Relaxed structures: Cu3PTe4

In Cu3PTe4, one Cu atom in 12 (site 1 of 2) was replaced by Zn, Cd or Hg. All runs used one cell of 32 atoms, in which the atoms and the lattice relaxed.

Zn substituting for Cu (site 1 of 2) in Cu3PTe4 (I-42m), 1 in 12, relaxed in r2SCAN (VASP):
{"group": "I-4m2", "cell": {"a": 8.431, "c": 23.369}, "sites": [["Cu", "2a", 0, 0, 0], ["Cu", "2c", 0, 0.5, 0.25], ["Cu", "2d", 0, 0.5, 0.75], ["Cu", "16j", 0.2477, 0.2501, 0.1262], ["P", "4e", 0, 0, 0.2502], ["P", "4f", 0, 0.5, 0.0024], ["Te", "8i", 0, 0.2475, 0.065], ["Te", "8i", 0, 0.2491, 0.8134], ["Te", "8i", 0, 0.2501, 0.3138], ["Te", "8i", 0, 0.2567, 0.5665], ["Zn", "2b", 0, 0, 0.5]]}

Zn substituting for Cu (site 1 of 2) in Cu3PTe4 (I-42m), 1 in 12, relaxed in PBEsol (VASP):
{"group": "I-4m2", "cell": {"a": 8.362, "c": 23.117}, "sites": [["Cu", "2a", 0, 0, 0], ["Cu", "2c", 0, 0.5, 0.25], ["Cu", "2d", 0, 0.5, 0.75], ["Cu", "16j", 0.2477, 0.2498, 0.1261], ["P", "4e", 0, 0, 0.2504], ["P", "4f", 0, 0.5, 0.0025], ["Te", "8i", 0, 0.2446, 0.0653], ["Te", "8i", 0, 0.2515, 0.8136], ["Te", "8i", 0, 0.2527, 0.3143], ["Te", "8i", 0, 0.2561, 0.567], ["Zn", "2b", 0, 0, 0.5]]}

Cd substituting for Cu (site 1 of 2) in Cu3PTe4 (I-42m), 1 in 12, relaxed in r2SCAN (VASP):
{"group": "I-4m2", "cell": {"a": 8.486, "c": 23.365}, "sites": [["Cd", "2b", 0, 0, 0.5], ["Cu", "2a", 0, 0, 0], ["Cu", "2c", 0, 0.5, 0.25], ["Cu", "2d", 0, 0.5, 0.75], ["Cu", "16j", 0.243, 0.2476, 0.1273], ["P", "4e", 0, 0, 0.2524], ["P", "4f", 0, 0.5, 0.0018], ["Te", "8i", 0, 0.244, 0.0645], ["Te", "8i", 0, 0.2452, 0.8115], ["Te", "8i", 0, 0.2519, 0.3149], ["Te", "8i", 0, 0.2709, 0.5704]]}

Cd substituting for Cu (site 1 of 2) in Cu3PTe4 (I-42m), 1 in 12, relaxed in PBEsol (VASP):
{"group": "I-4m2", "cell": {"a": 8.426, "c": 23.157}, "sites": [["Cd", "2b", 0, 0, 0.5], ["Cu", "2a", 0, 0, 0], ["Cu", "2c", 0, 0.5, 0.25], ["Cu", "2d", 0, 0.5, 0.75], ["Cu", "16j", 0.2433, 0.2474, 0.1272], ["P", "4e", 0, 0, 0.2527], ["P", "4f", 0, 0.5, 0.0021], ["Te", "8i", 0, 0.2418, 0.0649], ["Te", "8i", 0, 0.2472, 0.8117], ["Te", "8i", 0, 0.2548, 0.3153], ["Te", "8i", 0, 0.27, 0.5708]]}

Hg substituting for Cu (site 1 of 2) in Cu3PTe4 (I-42m), 1 in 12, relaxed in r2SCAN (VASP):
{"group": "I-4m2", "cell": {"a": 8.486, "c": 23.357}, "sites": [["Cu", "2a", 0, 0, 0], ["Cu", "2c", 0, 0.5, 0.25], ["Cu", "2d", 0, 0.5, 0.75], ["Cu", "16j", 0.2432, 0.2475, 0.1272], ["Hg", "2b", 0, 0, 0.5], ["P", "4e", 0, 0, 0.2524], ["P", "4f", 0, 0.5, 0.0017], ["Te", "8i", 0, 0.2441, 0.0644], ["Te", "8i", 0, 0.2455, 0.8116], ["Te", "8i", 0, 0.2516, 0.3149], ["Te", "8i", 0, 0.2714, 0.5706]]}

Hg substituting for Cu (site 1 of 2) in Cu3PTe4 (I-42m), 1 in 12, relaxed in PBEsol (VASP):
{"group": "I-4m2", "cell": {"a": 8.423, "c": 23.153}, "sites": [["Cu", "2a", 0, 0, 0], ["Cu", "2c", 0, 0.5, 0.25], ["Cu", "2d", 0, 0.5, 0.75], ["Cu", "16j", 0.2434, 0.2474, 0.1271], ["Hg", "2b", 0, 0, 0.5], ["P", "4e", 0, 0, 0.2527], ["P", "4f", 0, 0.5, 0.0021], ["Te", "8i", 0, 0.2418, 0.0648], ["Te", "8i", 0, 0.2475, 0.8118], ["Te", "8i", 0, 0.2544, 0.3153], ["Te", "8i", 0, 0.2706, 0.571]]}
